Relaxed structures: Cs2RbIrO6

In Cs2RbIrO6, every Ir atom was replaced by Co or Rh. Each began in the structure of Cs2RbIrO6, and the atoms and the lattice relaxed within its symmetry.

Cs2RbIrO6 (Fm-3m), relaxed in PBEsol (GPAW):
{"group": "Fm-3m", "cell": {"a": 9.102}, "sites": [["Cs", "8c", 0.25, 0.25, 0.25], ["Ir", "4b", 0, 0, 0.5], ["O", "24e", 0, 0, 0.2979], ["Rb", "4a", 0, 0, 0]]}

Cs2RbIrO6 (Fm-3m), relaxed in rev-vdW-DF2 (VASP):
{"group": "Fm-3m", "cell": {"a": 9.165}, "sites": [["Cs", "8c", 0.25, 0.25, 0.25], ["Ir", "4b", 0, 0, 0.5], ["O", "24e", 0, 0, 0.2966], ["Rb", "4a", 0, 0, 0]]}

Cs2RbIrO6 (Fm-3m), relaxed in LDA (SIESTA):
{"group": "Fm-3m", "cell": {"a": 8.928}, "sites": [["Cs", "8c", 0.25, 0.25, 0.25], ["Ir", "4b", 0, 0, 0.5], ["O", "24e", 0, 0, 0.2943], ["Rb", "4a", 0, 0, 0]]}

Cs2RbCoO6 (Fm-3m), spin-polarized, unstable to distortion according to a learned potential, relaxed in PBEsol (GPAW):
{"group": "Fm-3m", "cell": {"a": 9.085}, "sites": [["Co", "4b", 0, 0, 0.5], ["Cs", "8c", 0.25, 0.25, 0.25], ["O", "24e", 0, 0, 0.3034], ["Rb", "4a", 0, 0, 0]]}

Cs2RbCoO6 (Fm-3m), spin-polarized, unstable to distortion according to a learned potential, relaxed in rev-vdW-DF2 (VASP):
{"group": "Fm-3m", "cell": {"a": 9.123}, "sites": [["Co", "4b", 0, 0, 0.5], ["Cs", "8c", 0.25, 0.25, 0.25], ["O", "24e", 0, 0, 0.3035], ["Rb", "4a", 0, 0, 0]]}

Cs2RbCoO6 (Fm-3m), spin-polarized, unstable to distortion according to a learned potential, relaxed in LDA (SIESTA) (doubtful):
{"group": "Fm-3m", "cell": {"a": 8.849}, "sites": [["Co", "4b", 0, 0, 0.5], ["Cs", "8c", 0.25, 0.25, 0.25], ["O", "24e", 0, 0, 0.3001], ["Rb", "4a", 0, 0, 0]]}

Cs2RbRhO6 (Fm-3m), relaxed in PBEsol (GPAW):
{"group": "Fm-3m", "cell": {"a": 9.071}, "sites": [["Cs", "8c", 0.25, 0.25, 0.25], ["O", "24e", 0, 0, 0.2956], ["Rb", "4a", 0, 0, 0], ["Rh", "4b", 0, 0, 0.5]]}

Cs2RbRhO6 (Fm-3m), relaxed in rev-vdW-DF2 (VASP):
{"group": "Fm-3m", "cell": {"a": 9.122}, "sites": [["Cs", "8c", 0.25, 0.25, 0.25], ["O", "24e", 0, 0, 0.2955], ["Rb", "4a", 0, 0, 0], ["Rh", "4b", 0, 0, 0.5]]}

Cs2RbRhO6 (Fm-3m), relaxed in LDA (SIESTA):
{"group": "Fm-3m", "cell": {"a": 8.898}, "sites": [["Cs", "8c", 0.25, 0.25, 0.25], ["O", "24e", 0, 0, 0.2921], ["Rb", "4a", 0, 0, 0], ["Rh", "4b", 0, 0, 0.5]]}
